Relaxed structures: YLuO3

Films of YLuO3 with (11-20) faces were cut to different thicknesses. Each has the bulk's composition, and bare surfaces. The in-plane lattice was held at the bulk's, and all atoms relaxed.

YLuO3 (R3c), relaxed in HSE06:
{"group": "R3c", "cell": {"a": 5.708, "c": 14.971}, "sites": [["Lu", "6a", 0, 0, 0.1436], ["O", "18b", 0.0092, 0.298, 0.2492], ["Y", "6a", 0, 0, 0.3589]]}

YLuO3 (R3c), relaxed in r2SCAN:
{"group": "R3c", "cell": {"a": 5.708, "c": 14.93}, "sites": [["Lu", "6a", 0, 0, 0.1436], ["O", "18b", 0.012, 0.2993, 0.2489], ["Y", "6a", 0, 0, 0.3598]]}

YLuO3 (R3c), relaxed in r2SCAN+D3(BJ):
{"group": "R3c", "cell": {"a": 5.696, "c": 14.859}, "sites": [["Lu", "6a", 0, 0, 0.1434], ["O", "18b", 0.0121, 0.2991, 0.2488], ["Y", "6a", 0, 0, 0.3601]]}

The (11-20) surface of YLuO3 (R3c), 5.7 Å film, relaxed in HSE06:
20
Lattice="8.2668 -0.0212 0 -0.3699 5.9687 0 0 0 18.1987" pbc="T T F"
O 3.035 0.609 6.802
O 5.093 3.474 6.801
Y 3.137 4.565 7.291
Lu 4.588 1.68 7.772
O 0.702 4.7 7.832
Y 6.719 4.634 7.929
O 7.429 0.927 8.247
Lu 1.378 0.872 8.295
O 2.639 2.736 8.521
O 4.764 5.539 8.455
O 4.949 2.555 9.744
O 2.454 5.72 9.678
Lu 1.193 3.856 9.904
O 7.244 3.911 9.952
Y 6.904 1.65 10.269
O 0.887 1.716 10.367
Lu 4.403 4.665 10.427
Y 3.322 1.581 10.908
O 5.278 0.49 11.398
O 2.85 3.593 11.396

The (11-20) surface of YLuO3 (R3c), 5.7 Å film, relaxed in PBEsol:
20
Lattice="8.2146 0.0004 0 -0.3521 5.9212 0 0 0 18.1987" pbc="T T F"
O 3.004 0.634 6.809
O 5.069 3.456 6.809
Y 3.123 4.544 7.308
Lu 4.561 1.68 7.786
O 0.722 4.656 7.834
Y 6.692 4.596 7.932
O 7.382 0.941 8.243
Lu 1.368 0.87 8.299
O 4.754 5.519 8.456
O 2.638 2.713 8.551
O 2.462 5.673 9.648
O 4.931 2.559 9.742
Lu 1.192 3.83 9.899
O 7.206 3.902 9.956
Y 6.868 1.635 10.266
O 0.898 1.695 10.364
Lu 4.385 4.64 10.413
Y 3.299 1.583 10.891
O 5.245 0.496 11.39
O 2.828 3.594 11.389

The (11-20) surface of YLuO3 (R3c), 5.7 Å film, relaxed in r2SCAN:
20
Lattice="8.259 -0.01 0 -0.3615 5.9579 0 0 0 18.1987" pbc="T T F"
O 3.024 0.63 6.803
O 5.092 3.458 6.799
Y 3.13 4.561 7.279
Lu 4.582 1.681 7.786
O 0.719 4.692 7.826
Y 6.723 4.624 7.92
O 7.427 0.945 8.243
Lu 1.379 0.876 8.299
O 4.769 5.54 8.448
O 2.642 2.734 8.536
O 2.461 5.713 9.663
O 4.949 2.561 9.751
Lu 1.198 3.854 9.9
O 7.247 3.924 9.956
Y 6.904 1.645 10.279
O 0.9 1.713 10.373
Lu 4.402 4.66 10.413
Y 3.311 1.582 10.92
O 5.273 0.479 11.4
O 2.843 3.609 11.395

The (11-20) surface of YLuO3 (R3c), 5.7 Å film, relaxed in r2SCAN+D3(BJ):
20
Lattice="8.2338 0.0001 0 -0.3532 5.9352 0 0 0 18.1987" pbc="T T F"
O 3.015 0.636 6.801
O 5.085 3.449 6.793
Y 3.123 4.543 7.279
Lu 4.582 1.673 7.786
O 0.721 4.674 7.824
Y 6.709 4.61 7.914
O 7.395 0.965 8.236
Lu 1.373 0.882 8.293
O 4.762 5.518 8.45
O 2.639 2.727 8.543
O 4.938 2.55 9.749
O 2.462 5.695 9.655
Lu 1.196 3.849 9.905
O 7.218 3.933 9.963
Y 6.885 1.642 10.284
O 0.898 1.706 10.375
Lu 4.406 4.641 10.413
Y 3.299 1.575 10.92
O 5.262 0.481 11.406
O 2.838 3.604 11.398

The (11-20) surface of YLuO3 (R3c), 8.5 Å film, relaxed in HSE06:
30
Lattice="8.2668 -0.0212 0 -0.3699 5.9687 0 0 0 21.0401" pbc="T T F"
O 3.351 0.591 6.888
O 5.007 3.444 6.951
O 0.525 4.915 7.182
Lu 1.363 0.951 7.689
Y 3.095 4.498 7.656
Lu 5.057 1.487 7.773
Y 6.712 4.666 7.757
O 7.286 1.005 8.101
O 2.083 2.832 8.801
O 4.751 5.341 8.851
O 2.183 0.003 9.394
O 7.176 3.859 9.698
O 4.876 2.163 9.784
Lu 0.983 4.228 10.315
Y 7.03 1.634 10.39
Y 2.896 1.644 10.65
Lu 5.116 4.218 10.725
O 0.743 2.174 11.256
O 3.043 3.87 11.342
O 6.316 -0.007 11.646
O 6.217 2.822 12.239
O 0.617 5.352 12.189
O 3.152 1.015 12.939
Lu 0.924 1.497 13.267
Y 2.579 4.676 13.283
Lu 5.496 0.94 13.351
Y 7.229 4.487 13.384
O 4.659 4.904 13.858
O 0.874 3.455 14.089
O 7.484 0.58 14.152

The (11-20) surface of YLuO3 (R3c), 8.5 Å film, relaxed in PBEsol:
30
Lattice="8.2146 0.0004 0 -0.3521 5.9212 0 0 0 21.0401" pbc="T T F"
O 3.322 0.605 6.897
O 4.978 3.437 6.965
O 0.564 4.857 7.239
Lu 1.359 0.955 7.714
Y 3.076 4.471 7.682
Lu 5.023 1.491 7.784
Y 6.681 4.642 7.772
O 7.238 1.02 8.09
O 2.066 2.803 8.828
O 4.736 5.325 8.876
O 2.188 0.004 9.398
O 7.135 3.849 9.711
O 4.852 2.168 9.778
Lu 0.98 4.199 10.307
Y 7.002 1.626 10.375
Y 2.895 1.626 10.665
Lu 5.087 4.199 10.734
O 0.744 2.167 11.262
O 3.028 3.849 11.329
O 6.296 0.004 11.642
O 6.173 2.803 12.212
O 0.629 5.325 12.164
O 3.13 1.02 12.951
Lu 5.466 0.955 13.326
Lu 0.916 1.491 13.256
Y 2.574 4.642 13.268
Y 7.183 4.471 13.358
O 4.671 4.857 13.802
O 7.429 0.605 14.143
O 0.87 3.436 14.075

The (11-20) surface of YLuO3 (R3c), 8.5 Å film, relaxed in r2SCAN:
30
Lattice="8.259 -0.01 0 -0.3615 5.9579 0 0 0 21.0401" pbc="T T F"
O 3.341 0.613 6.892
O 5.005 3.44 6.946
O 0.559 4.9 7.182
Lu 1.361 0.96 7.697
Y 3.078 4.491 7.653
Y 6.721 4.658 7.746
Lu 5.057 1.489 7.768
O 7.285 1.018 8.085
O 2.067 2.824 8.816
O 4.753 5.344 8.855
O 2.173 0 9.394
O 7.18 3.868 9.702
O 4.876 2.172 9.767
Lu 0.985 4.222 10.326
Y 7.036 1.629 10.382
Y 2.906 1.634 10.659
Lu 5.114 4.217 10.714
O 0.747 2.177 11.273
O 3.051 3.873 11.338
O 6.302 -0.005 11.646
O 6.197 2.819 12.224
O 0.623 5.349 12.185
O 3.156 1.022 12.955
Lu 5.491 0.955 13.343
Lu 0.927 1.494 13.272
Y 2.591 4.663 13.294
Y 7.208 4.486 13.387
O 4.688 4.895 13.858
O 7.471 0.608 14.148
O 0.875 3.445 14.094

The (11-20) surface of YLuO3 (R3c), 8.5 Å film, relaxed in r2SCAN+D3(BJ):
30
Lattice="8.2338 0.0001 0 -0.3532 5.9352 0 0 0 21.0401" pbc="T T F"
O 3.328 0.62 6.887
O 4.994 3.437 6.943
O 0.572 4.876 7.18
Lu 1.353 0.967 7.697
Y 3.066 4.479 7.652
Y 6.709 4.644 7.744
Lu 5.042 1.489 7.768
O 7.267 1.025 8.081
O 2.065 2.813 8.821
O 4.744 5.334 8.855
O 2.164 0.001 9.391
O 7.163 3.862 9.701
O 4.865 2.169 9.766
Lu 0.986 4.207 10.331
Y 7.02 1.623 10.38
Y 2.903 1.623 10.66
Lu 5.103 4.207 10.709
O 0.749 2.169 11.274
O 3.047 3.862 11.339
O 6.281 0.001 11.649
O 6.182 2.814 12.219
O 0.627 5.334 12.185
O 3.15 1.025 12.959
Lu 5.47 0.967 13.343
Lu 0.925 1.489 13.272
Y 2.592 4.644 13.296
Y 7.183 4.479 13.388
O 4.689 4.876 13.86
O 0.877 3.437 14.097
O 7.445 0.62 14.153

The (11-20) surface of YLuO3 (R3c), 11.4 Å film, relaxed in HSE06:
40
Lattice="8.2668 -0.0212 0 -0.3699 5.9687 0 0 0 23.8815" pbc="T T F"
O 3.324 0.618 6.933
O 5.001 3.453 6.93
O 0.499 4.953 7.028
Y 3.038 4.503 7.628
Lu 1.306 0.953 7.671
Lu 5.085 1.488 7.737
Y 6.741 4.652 7.717
O 7.291 0.992 8.118
O 1.991 2.865 8.789
O 4.73 5.362 8.786
O 1.659 5.934 9.409
O 4.905 2.171 9.735
O 7.212 3.853 9.675
Y 7.055 1.638 10.428
Y 2.886 1.657 10.539
Lu 0.973 4.197 10.467
Lu 5.112 4.262 10.601
O 3.086 3.863 11.308
O 0.761 2.083 11.381
O 5.942 5.947 11.71
O 6.127 2.963 12.172
O 0.576 5.067 12.501
O 3.271 0.878 12.574
Lu 5.297 1.277 13.28
Y 2.701 4.641 13.342
Lu 1.158 1.212 13.414
Y 6.87 4.623 13.453
O 4.72 5.155 14.147
O 7.397 0.869 14.207
O 1.844 2.949 14.472
O 4.915 2.378 15.096
O 1.806 5.849 15.092
O 7.106 3.976 15.763
Lu 4.9 4.473 16.144
Y 6.926 1.668 16.165
Lu 1.121 3.938 16.21
Y 3.223 1.519 16.253
O 0.684 1.968 16.853
O 3.139 3.603 16.949
O 5.186 0.469 16.952

The (11-20) surface of YLuO3 (R3c), 11.4 Å film, relaxed in PBEsol:
40
Lattice="8.2146 0.0004 0 -0.3521 5.9212 0 0 0 23.8815" pbc="T T F"
O 3.299 0.642 6.955
O 4.969 3.455 6.952
O 0.54 4.903 7.067
Lu 1.297 0.962 7.696
Y 3.013 4.482 7.661
Y 6.714 4.633 7.735
Lu 5.057 1.5 7.75
O 7.244 1.007 8.114
O 1.964 2.841 8.82
O 4.715 5.351 8.816
O 1.663 5.882 9.415
O 4.885 2.174 9.736
O 7.176 3.839 9.687
Y 7.023 1.622 10.429
Y 2.886 1.636 10.547
Lu 0.97 4.159 10.475
Lu 5.09 4.242 10.606
O 3.078 3.839 11.298
O 0.765 2.065 11.392
O 5.925 5.903 11.722
O 6.101 2.943 12.16
O 0.589 5.025 12.49
O 3.254 0.879 12.583
Lu 5.266 1.282 13.275
Y 2.71 4.596 13.335
Lu 1.146 1.199 13.406
Y 6.846 4.583 13.453
O 4.709 5.135 14.146
O 7.352 0.878 14.194
O 1.84 2.921 14.466
O 4.891 2.391 15.065
O 1.788 5.801 15.061
O 7.068 3.968 15.767
Y 6.89 1.673 16.147
Lu 4.881 4.461 16.131
Y 3.189 1.521 16.221
Lu 1.121 3.922 16.185
O 0.716 1.942 16.815
O 5.145 0.494 16.93
O 3.123 3.603 16.927

The (11-20) surface of YLuO3 (R3c), 11.4 Å film, relaxed in r2SCAN:
40
Lattice="8.259 -0.01 0 -0.3615 5.9579 0 0 0 23.8815" pbc="T T F"
O 3.316 0.644 6.941
O 4.999 3.455 6.927
O 0.537 4.937 7.034
Y 3.019 4.5 7.629
Lu 1.303 0.964 7.679
Lu 5.086 1.495 7.732
Y 6.749 4.647 7.709
O 7.289 1.005 8.101
O 1.971 2.856 8.8
O 4.732 5.369 8.794
O 1.653 5.919 9.409
O 4.908 2.182 9.72
O 7.214 3.861 9.679
Y 7.057 1.629 10.425
Y 2.898 1.646 10.541
Lu 0.974 4.184 10.47
Lu 5.114 4.262 10.595
O 3.093 3.865 11.294
O 0.765 2.081 11.394
O 5.937 5.935 11.715
O 6.117 2.957 12.166
O 0.585 5.06 12.487
O 3.274 0.887 12.587
Lu 5.295 1.283 13.286
Y 2.717 4.625 13.341
Lu 1.155 1.205 13.411
Y 6.876 4.608 13.456
O 7.395 0.882 14.202
O 4.727 5.161 14.162
O 1.833 2.94 14.472
O 4.913 2.39 15.087
O 1.79 5.835 15.081
O 7.108 3.984 15.78
Lu 4.905 4.474 16.15
Y 6.93 1.668 16.172
Lu 1.123 3.943 16.203
Y 3.2 1.521 16.253
O 0.718 1.958 16.848
O 3.135 3.623 16.94
O 5.18 0.476 16.955

The (11-20) surface of YLuO3 (R3c), 11.4 Å film, relaxed in r2SCAN+D3(BJ):
40
Lattice="8.2338 0.0001 0 -0.3532 5.9352 0 0 0 23.8815" pbc="T T F"
O 3.303 0.652 6.938
O 4.987 3.455 6.927
O 0.55 4.913 7.037
Y 3.006 4.489 7.633
Lu 1.296 0.971 7.68
Lu 5.071 1.498 7.733
Y 6.736 4.635 7.713
O 7.268 1.014 8.099
O 1.967 2.845 8.807
O 4.721 5.361 8.801
O 1.652 5.896 9.407
O 4.898 2.182 9.72
O 7.197 3.856 9.683
Y 7.04 1.625 10.424
Y 2.897 1.634 10.54
Lu 0.975 4.168 10.477
Lu 5.104 4.253 10.597
O 3.089 3.85 11.297
O 0.767 2.071 11.394
O 5.929 5.919 11.718
O 6.106 2.951 12.164
O 0.59 5.039 12.488
O 3.265 0.883 12.585
Lu 5.28 1.286 13.284
Y 2.721 4.602 13.341
Lu 1.152 1.201 13.405
Y 6.863 4.593 13.457
O 7.374 0.888 14.199
O 4.721 5.15 14.161
O 1.829 2.929 14.474
O 4.898 2.393 15.081
O 1.79 5.812 15.074
O 7.091 3.982 15.783
Lu 4.894 4.465 16.149
Y 3.183 1.521 16.248
Y 6.913 1.668 16.169
Lu 1.119 3.939 16.201
O 0.726 1.945 16.844
O 3.126 3.62 16.943
O 5.164 0.487 16.954
